Relaxed structures: VPd3

In VPd3, every V atom was replaced by Nb or Ta. Each began in the structure of VPd3, and the atoms and the lattice relaxed within its symmetry.

VPd3 (Fmmm), spin-polarized, relaxed in PBE (VASP):
{"group": "Fmmm", "cell": {"a": 5.474, "b": 5.484, "c": 7.848}, "sites": [["Pd", "4b", 0, 0, 0.5], ["Pd", "8f", 0.25, 0.25, 0.25], ["V", "4a", 0, 0, 0]]}

NbPd3 (started in I4/mmm), relaxed in r2SCAN (VASP):
{"group": "Fmmm", "cell": {"a": 5.536, "b": 5.538, "c": 8.037}, "sites": [["Nb", "4a", 0, 0, 0], ["Pd", "4b", 0, 0, 0.5], ["Pd", "8f", 0.25, 0.25, 0.25]]}

TaPd3 (I4/mmm), relaxed in PBE (VASP):
{"group": "I4/mmm", "cell": {"a": 3.927, "c": 8.06}, "sites": [["Pd", "2b", 0, 0, 0.5], ["Pd", "4d", 0, 0.5, 0.25], ["Ta", "2a", 0, 0, 0]]}

TaPd3 (Fmmm), held on the lattice of VPd3, relaxed in PBE (VASP):
{"group": "Fmmm", "cell": {"a": 5.474, "b": 5.484, "c": 7.848}, "sites": [["Pd", "4b", 0, 0, 0.5], ["Pd", "8f", 0.25, 0.25, 0.25], ["Ta", "4a", 0, 0, 0]]}
